Relaxed structures: PtNiSi

In PtNiSi, every Pt atom was replaced by Co, Pd or Ir. Each began in the structure of PtNiSi, and the atoms and the lattice relaxed within its symmetry.

PtNiSi (F-43m), unstable to distortion according to a learned potential, relaxed in PBEsol (Quantum ESPRESSO):
{"group": "F-43m", "cell": {"a": 5.544}, "sites": [["Ni", "4a", 0, 0, 0], ["Pt", "4c", 0.25, 0.25, 0.25], ["Si", "4d", 0.25, 0.25, 0.75]]}

PtNiSi (F-43m), unstable to distortion according to a learned potential, relaxed in r2SCAN (VASP):
{"group": "F-43m", "cell": {"a": 5.565}, "sites": [["Ni", "4a", 0, 0, 0], ["Pt", "4c", 0.25, 0.25, 0.25], ["Si", "4d", 0.25, 0.25, 0.75]]}

CoNiSi (F-43m), spin-polarized, relaxed in PBEsol (Quantum ESPRESSO):
{"group": "F-43m", "cell": {"a": 5.297}, "sites": [["Co", "4c", 0.25, 0.25, 0.25], ["Ni", "4a", 0, 0, 0], ["Si", "4d", 0.25, 0.25, 0.75]]}

CoNiSi (F-43m), spin-polarized, relaxed in r2SCAN (VASP):
{"group": "F-43m", "cell": {"a": 5.343}, "sites": [["Co", "4c", 0.25, 0.25, 0.25], ["Ni", "4a", 0, 0, 0], ["Si", "4d", 0.25, 0.25, 0.75]]}

PdNiSi (F-43m), unstable to distortion according to a learned potential, relaxed in PBEsol (Quantum ESPRESSO):
{"group": "F-43m", "cell": {"a": 5.529}, "sites": [["Ni", "4a", 0, 0, 0], ["Pd", "4c", 0.25, 0.25, 0.25], ["Si", "4d", 0.25, 0.25, 0.75]]}

PdNiSi (F-43m), unstable to distortion according to a learned potential, relaxed in r2SCAN (VASP):
{"group": "F-43m", "cell": {"a": 5.55}, "sites": [["Ni", "4a", 0, 0, 0], ["Pd", "4c", 0.25, 0.25, 0.25], ["Si", "4d", 0.25, 0.25, 0.75]]}

IrNiSi (F-43m), unstable to distortion according to a learned potential, relaxed in PBEsol (Quantum ESPRESSO):
{"group": "F-43m", "cell": {"a": 5.489}, "sites": [["Ir", "4c", 0.25, 0.25, 0.25], ["Ni", "4a", 0, 0, 0], ["Si", "4d", 0.25, 0.25, 0.75]]}

IrNiSi (F-43m), unstable to distortion according to a learned potential, relaxed in r2SCAN (VASP):
{"group": "F-43m", "cell": {"a": 5.506}, "sites": [["Ir", "4c", 0.25, 0.25, 0.25], ["Ni", "4a", 0, 0, 0], ["Si", "4d", 0.25, 0.25, 0.75]]}

CoNiSi (F-43m), held on the lattice of PtNiSi, spin-polarized, relaxed in PBEsol (Quantum ESPRESSO):
{"group": "F-43m", "cell": {"a": 5.544}, "sites": [["Co", "4c", 0.25, 0.25, 0.25], ["Ni", "4a", 0, 0, 0], ["Si", "4d", 0.25, 0.25, 0.75]]}

CoNiSi (F-43m), held on the lattice of PtNiSi, spin-polarized, relaxed in r2SCAN (VASP):
{"group": "F-43m", "cell": {"a": 5.565}, "sites": [["Co", "4c", 0.25, 0.25, 0.25], ["Ni", "4a", 0, 0, 0], ["Si", "4d", 0.25, 0.25, 0.75]]}
